Relaxed structures: InP

In InP, one In atom in 16 was replaced by Mg, Al or Si. All runs used one cell of 32 atoms, in which the atoms and the lattice relaxed.

InP (Fm-3m), relaxed in r2SCAN+D4:
{"group": "Fm-3m", "cell": {"a": 5.471}, "sites": [["In", "4a", 0, 0, 0], ["P", "4b", 0, 0, 0.5]]}

Mg substituting for In in InP (Fm-3m), 1 in 16, relaxed in r2SCAN:
{"group": "Im-3m", "cell": {"a": 10.968}, "sites": [["In", "6b", 0, 0, 0.5], ["In", "24h", 0, 0.2496, 0.2496], ["Mg", "2a", 0, 0, 0], ["P", "8c", 0.25, 0.25, 0.25], ["P", "12d", 0, 0.25, 0.5], ["P", "12e", 0, 0, 0.2513]]}

Mg substituting for In in InP (Fm-3m), 1 in 16, relaxed in PBEsol:
{"group": "Im-3m", "cell": {"a": 10.893}, "sites": [["In", "6b", 0, 0, 0.5], ["In", "24h", 0, 0.2497, 0.2497], ["Mg", "2a", 0, 0, 0], ["P", "8c", 0.25, 0.25, 0.25], ["P", "12d", 0, 0.25, 0.5], ["P", "12e", 0, 0, 0.2515]]}

Mg substituting for In in InP (Fm-3m), 1 in 16, relaxed in r2SCAN+D4:
{"group": "Im-3m", "cell": {"a": 10.927}, "sites": [["In", "6b", 0, 0, 0.5], ["In", "24h", 0, 0.2495, 0.2495], ["Mg", "2a", 0, 0, 0], ["P", "8c", 0.25, 0.25, 0.25], ["P", "12d", 0, 0.25, 0.5], ["P", "12e", 0, 0, 0.2511]]}

Mg substituting for In in InP (Fm-3m), 1 in 16, relaxed in HSE06:
{"group": "Im-3m", "cell": {"a": 10.94}, "sites": [["In", "6b", 0, 0, 0.5], ["In", "24h", 0, 0.2496, 0.2496], ["Mg", "2a", 0, 0, 0], ["P", "8c", 0.25, 0.25, 0.25], ["P", "12d", 0, 0.25, 0.5], ["P", "12e", 0, 0, 0.2517]]}

Al substituting for In in InP (Fm-3m), 1 in 16, relaxed in r2SCAN:
{"group": "Im-3m", "cell": {"a": 10.937}, "sites": [["Al", "2a", 0, 0, 0], ["In", "6b", 0, 0, 0.5], ["In", "24h", 0, 0.249, 0.249], ["P", "8c", 0.25, 0.25, 0.25], ["P", "12d", 0, 0.25, 0.5], ["P", "12e", 0, 0, 0.2373]]}

Al substituting for In in InP (Fm-3m), 1 in 16, relaxed in PBEsol:
{"group": "Im-3m", "cell": {"a": 10.868}, "sites": [["Al", "2a", 0, 0, 0], ["In", "6b", 0, 0, 0.5], ["In", "24h", 0, 0.2492, 0.2492], ["P", "8c", 0.25, 0.25, 0.25], ["P", "12d", 0, 0.25, 0.5], ["P", "12e", 0, 0, 0.2366]]}

Al substituting for In in InP (Fm-3m), 1 in 16, relaxed in r2SCAN+D4:
{"group": "Im-3m", "cell": {"a": 10.895}, "sites": [["Al", "2a", 0, 0, 0], ["In", "6b", 0, 0, 0.5], ["In", "24h", 0, 0.249, 0.249], ["P", "8c", 0.25, 0.25, 0.25], ["P", "12d", 0, 0.25, 0.5], ["P", "12e", 0, 0, 0.2374]]}

Al substituting for In in InP (Fm-3m), 1 in 16, relaxed in HSE06:
{"group": "Im-3m", "cell": {"a": 10.907}, "sites": [["Al", "2a", 0, 0, 0], ["In", "6b", 0, 0, 0.5], ["In", "24h", 0, 0.249, 0.249], ["P", "8c", 0.25, 0.25, 0.25], ["P", "12d", 0, 0.25, 0.5], ["P", "12e", 0, 0, 0.237]]}

Si substituting for In in InP (Fm-3m), 1 in 16, relaxed in r2SCAN:
{"group": "Im-3m", "cell": {"a": 10.932}, "sites": [["In", "6b", 0, 0, 0.5], ["In", "24h", 0, 0.2485, 0.2485], ["P", "8c", 0.25, 0.25, 0.25], ["P", "12d", 0, 0.25, 0.5], ["P", "12e", 0, 0, 0.2275], ["Si", "2a", 0, 0, 0]]}

Si substituting for In in InP (Fm-3m), 1 in 16, relaxed in PBEsol:
{"group": "Im-3m", "cell": {"a": 10.865}, "sites": [["In", "6b", 0, 0, 0.5], ["In", "24h", 0, 0.2488, 0.2488], ["P", "8c", 0.25, 0.25, 0.25], ["P", "12d", 0, 0.25, 0.5], ["P", "12e", 0, 0, 0.2264], ["Si", "2a", 0, 0, 0]]}

Si substituting for In in InP (Fm-3m), 1 in 16, relaxed in r2SCAN+D4:
{"group": "Im-3m", "cell": {"a": 10.889}, "sites": [["In", "6b", 0, 0, 0.5], ["In", "24h", 0, 0.2485, 0.2485], ["P", "8c", 0.25, 0.25, 0.25], ["P", "12d", 0, 0.25, 0.5], ["P", "12e", 0, 0, 0.228], ["Si", "2a", 0, 0, 0]]}

Si substituting for In in InP (Fm-3m), 1 in 16, relaxed in HSE06:
{"group": "Im-3m", "cell": {"a": 10.898}, "sites": [["In", "6b", 0, 0, 0.5], ["In", "24h", 0, 0.2481, 0.2481], ["P", "8c", 0.25, 0.25, 0.25], ["P", "12d", 0, 0.25, 0.5], ["P", "12e", 0, 0, 0.2265], ["Si", "2a", 0, 0, 0]]}
